Relaxed structures: AsSeCl

Sheets with different numbers of (100) layers were taken from layered AsSeCl, stacked as in the bulk. Indices refer to the conventional cell of the ordered crystal (P21/m). On the hexagonal axes of the simpler crystal in which Cl and Se aren't told apart, (100) is of the type {0001}. Each sheet stands free in vacuum, and its atoms and in-plane lattice relaxed.

AsSeCl (P21/m), relaxed in HSE06+D3 (VASP) (doubtful: two programs disagree under rev-vdW-DF2):
{"group": "P2_1/m", "cell": {"a": 6.254, "b": 3.72, "c": 6.537, "beta": 91.24}, "sites": [["As", "2e", 0.4916, 0.25, 0.2287], ["Cl", "2e", 0.237, 0.75, 0.3824], ["Se", "2e", 0.2666, 0.25, 0.9176]]}

AsSeCl (P21/m), relaxed in rev-vdW-DF2 (Quantum ESPRESSO) (doubtful: two programs disagree under rev-vdW-DF2):
{"group": "P2_1/m", "cell": {"a": 6.113, "b": 3.733, "c": 6.487, "beta": 91.08}, "sites": [["As", "2e", 0.4991, 0.75, 0.7675], ["Cl", "2e", 0.2327, 0.75, 0.4024], ["Se", "2e", 0.2526, 0.25, 0.9149]]}

AsSeCl (P21/m), relaxed in PBEsol+D3(BJ) (GPAW):
{"group": "P2_1/m", "cell": {"a": 5.797, "b": 3.66, "c": 6.339, "beta": 90.64}, "sites": [["As", "2e", 0.4952, 0.75, 0.7657], ["Cl", "2e", 0.2268, 0.75, 0.4088], ["Se", "2e", 0.2358, 0.25, 0.9158]]}

A sheet of AsSeCl (P21/m), 1 layer, relaxed in HSE06+D3 (VASP):
6
Lattice="3.7185 0 0 0 6.4705 0 0 0 16.2571" pbc="T T F"
Cl 0.93 2.465 6.441
Se 2.789 5.887 6.678
As 2.789 1.444 8.054
As 0.93 4.919 8.203
Se 0.93 0.477 9.58
Cl 2.789 3.898 9.816

A sheet of AsSeCl (P21/m), 1 layer, relaxed in rev-vdW-DF2 (Quantum ESPRESSO):
6
Lattice="3.7251 0 0 0 6.453 0 0 0 16.2571" pbc="T T F"
Cl 0.931 2.582 6.475
Se 2.794 5.871 6.623
As 2.794 1.458 8.132
As 0.931 4.888 8.125
Se 0.931 0.475 9.634
Cl 2.794 3.763 9.782

A sheet of AsSeCl (P21/m), 1 layer, relaxed in r2SCAN+D3(BJ) (VASP):
6
Lattice="3.7199 0 0 0 6.3522 0 0 0 16.2571" pbc="T T F"
Cl 0.93 2.461 6.383
Se 2.79 5.746 6.666
As 2.79 1.447 8.054
As 0.93 4.8 8.203
Se 0.93 0.5 9.592
Cl 2.79 3.786 9.874

A sheet of AsSeCl (P21/m), 1 layer, relaxed in PBEsol+D3(BJ) (GPAW):
6
Lattice="3.6534 0 0 0 6.2805 0 0 0 16.2571" pbc="T T F"
Cl 0.913 2.524 6.475
Se 2.74 5.704 6.616
As 2.74 1.442 8.138
As 0.913 4.734 8.119
Se 0.913 0.473 9.641
Cl 2.74 3.652 9.782

A sheet of AsSeCl (P21/m), 2 layers, relaxed in HSE06+D3 (VASP):
12
Lattice="3.7194 0 0 0 6.5032 0 0 0 22.3248" pbc="T T F"
Cl 0.93 2.476 6.336
Se 2.79 5.937 6.553
As 2.79 1.451 7.941
As 0.93 4.96 8.072
Se 0.93 0.474 9.463
Cl 2.79 3.928 9.672
Cl 0.93 2.359 12.652
Se 2.79 5.813 12.862
As 2.79 1.327 14.253
As 0.93 4.836 14.384
Se 0.93 0.35 15.772
Cl 2.79 3.811 15.989

A sheet of AsSeCl (P21/m), 2 layers, relaxed in rev-vdW-DF2 (Quantum ESPRESSO):
12
Lattice="3.7282 0 0 0 6.4685 0 0 0 22.3248" pbc="T T F"
Cl 0.932 2.578 6.445
Se 2.796 5.894 6.585
As 2.796 1.46 8.096
As 0.932 4.91 8.086
Se 0.932 0.474 9.604
Cl 2.796 3.775 9.735
Cl 0.932 2.478 12.59
Se 2.796 5.78 12.721
As 2.796 1.344 14.239
As 0.932 4.793 14.229
Se 0.932 0.36 15.74
Cl 2.796 3.676 15.88

A sheet of AsSeCl (P21/m), 2 layers, relaxed in r2SCAN+D3(BJ) (VASP):
12
Lattice="3.7178 0 0 0 6.3914 0 0 0 22.3248" pbc="T T F"
Cl 0.929 2.469 6.34
Se 2.788 5.788 6.579
As 2.788 1.433 7.999
As 0.929 4.83 8.104
Se 0.929 0.472 9.531
Cl 2.788 3.781 9.757
Cl 0.929 2.398 12.568
Se 2.788 5.707 12.794
As 2.788 1.35 14.221
As 0.929 4.746 14.326
Se 0.929 0.392 15.746
Cl 2.788 3.711 15.985

A sheet of AsSeCl (P21/m), 2 layers, relaxed in PBEsol+D3(BJ) (GPAW):
12
Lattice="3.6544 0 0 0 6.3115 0 0 0 22.3248" pbc="T T F"
Cl 0.914 2.518 6.608
Se 2.741 5.724 6.713
As 0.914 4.752 8.21
As 2.741 1.42 8.255
Se 0.914 0.449 9.763
Cl 2.741 3.642 9.841
Cl 0.914 2.46 12.484
Se 2.741 5.653 12.562
As 2.741 1.35 14.115
As 0.914 4.682 14.07
Se 0.914 0.378 15.612
Cl 2.741 3.584 15.717
